Relaxed structures: MgCd3S2Te2

In MgCd3S2Te2, every Mg atom was replaced by Be or Zn. Each began in the structure of MgCd3S2Te2, and the atoms and the lattice relaxed within its symmetry.

MgCd3S2Te2 (Fmm2), relaxed in LDA+U (VASP):
{"group": "Fmm2", "cell": {"a": 8.588, "b": 8.615, "c": 12.058}, "sites": [["Cd", "4a", 0, 0, 0.2406], ["Cd", "8b", 0.25, 0.25, 0.015], ["Mg", "4a", 0, 0, 0.7261], ["S", "8c", 0, 0.2485, 0.6278], ["Te", "8d", 0.2415, 0, 0.8739]]}

MgCd3S2Te2 (Fmm2), relaxed in PBEsol (SIESTA):
{"group": "Fmm2", "cell": {"a": 8.723, "b": 8.752, "c": 12.245}, "sites": [["Cd", "4a", 0, 0, 0.2398], ["Cd", "8b", 0.25, 0.25, 0.0151], ["Mg", "4a", 0, 0, 0.7271], ["S", "8c", 0, 0.2486, 0.6275], ["Te", "8d", 0.2422, 0, 0.8739]]}

ZnCd3S2Te2 (Fmm2), relaxed in LDA+U (VASP):
{"group": "Fmm2", "cell": {"a": 8.398, "b": 8.534, "c": 11.838}, "sites": [["Cd", "4a", 0, 0, 0.7591], ["Cd", "8b", 0.25, 0.25, 0.4838], ["S", "8d", 0.2342, 0, 0.3689], ["Te", "8c", 0, 0.2322, 0.1325], ["Zn", "4a", 0, 0, 0.2704]]}

ZnCd3S2Te2 (Fmm2), relaxed in PBEsol (SIESTA):
{"group": "Fmm2", "cell": {"a": 8.563, "b": 8.683, "c": 12.114}, "sites": [["Cd", "4a", 0, 0, 0.7607], ["Cd", "8b", 0.25, 0.25, 0.4837], ["S", "8d", 0.238, 0, 0.3706], ["Te", "8c", 0, 0.2364, 0.1309], ["Zn", "4a", 0, 0, 0.2688]]}
